BaLuMn2O6 (P4/mmm)

This crystal was derived from BaNdMn2O6 (P4/mmm) by replacing Nd by Lu.

The geometry is from PBEsol (VASP, 520 eV cutoff) under symmetry constraints. Single-point runs followed with the hybrid HSE06 (our DFT code) and r2SCAN (VASP). Values from the machine-learned potential MACE-MPA-0 follow a separate relaxation.

Computing times, on virtual CPUs of a shared AMD EPYC server
Method | k-points | One run
PBEsol (VASP) | 9×9×5 | not given
OFR2 (VASP) | 9×9×5 | not given
r2SCAN (VASP) | 9×9×5 | not given
HSE06 (our DFT code) | 9×9×5 | 4.5 min on 12 CPUs
HSE06 (VASP) | 5×5×3 | not given
MACE-MPA-0 | n/a | under 1 s on 1 CPU
PBEsol+DMFT (w2dynamics) | 10×10×6 | not given
One run is the wall time to compute the 10-atom cell from scratch, at fixed geometry with those k-points, plus any analysis of its bands, orbitals and charges, which differs between methods. DMFT's k-points and times are for primitive cells, which can have fewer atoms, and one run covers its bands and all the iterations of its loop.

A machine-learned potential finds that this structure, once disturbed, distorts and gains at least 62 meV per atom. The formation energy's elemental references include antiferromagnetic fcc Mn. Optical values are for the mean permittivity over polarisations, from direct transitions, broadened by 0.1 eV or more, and lack excitons, local fields and phonons. They have a k-mesh of their own (14×14×8), which can leave them a few per cent off. Free electrons have Gaussian fillings of 0.2 eV here, and an assumed damping of 0.1 eV. In tests on known metals, the reflectance of orange or red light was typically 5 points off, but up to 30 in coloured ones such as copper and gold. Where d or f shells are partly filled, semilocal DFT can put their empty levels several eV too low, or make an insulator a metal, and the spectrum is then far off. In tests on known crystals, the index and extinction at 193 nm were typically 0.1 off, and at times 0.6. HSE06 tends to make a metal's bands too wide and its moments too large, so a GGA is often nearer to measurement. The spins were started parallel, and another order may lie lower.

The crystal is tetragonal (P4/mmm). Its primitive cell in POSCAR format:
BaLuMn2O6
1.0
3.8237 0 0
0 3.8237 0
0 0 7.6128
O Mn Ba Lu
6 2 1 1
Direct
0.5 0.5 0
0.5 0.5 0.5
0 0.5 0.2812
0 0.5 0.7188
0.5 0 0.2812
0.5 0 0.7188
0.5 0.5 0.2568
0.5 0.5 0.7432
0 0 0
0 0 0.5

At 0 K, PBEsol in our DFT code finds it unstable, with imaginary vibration at the zone centre (down to 109i cm⁻¹).

Property | Method and value
Formation energy (eV/atom) | PBEsol gives −2.458
Spin moment per atom (μB) | PBEsol gives 0.69, HSE06 gives 0.70, r2SCAN gives 0.70
Volume per atom (Å³) | PBEsol gives 11.13, MACE-MPA-0 gives 11.79
Reflectance at 589 nm (%) | PBEsol gives 15.7, r2SCAN gives 15.5
Refractive index at 589 nm | PBEsol gives 2.01, r2SCAN gives 1.62
Extinction coefficient at 193 nm | PBEsol gives 1.07, r2SCAN gives 0.67
Bulk modulus (GPa) | MACE-MPA-0 gives 163

It has no band gap in PBEsol, and the states at the Fermi level are mainly Mn d. It has none in HSE06 either. Dynamical mean-field theory (PBEsol+DMFT in w2dynamics; U = 6.8 eV and J = 0.76 eV on Mn d; a static U of 8 eV on O p; no 4f states) describes the paramagnet at 600 K. Such results depend on U and J, and some true Mott insulators stay metals. The paramagnet is a bad metal, in which d electrons of Mn scatter too strongly to form quasiparticles, so it has no mass enhancement. It has unscreened d moments of up to 3.4 μB.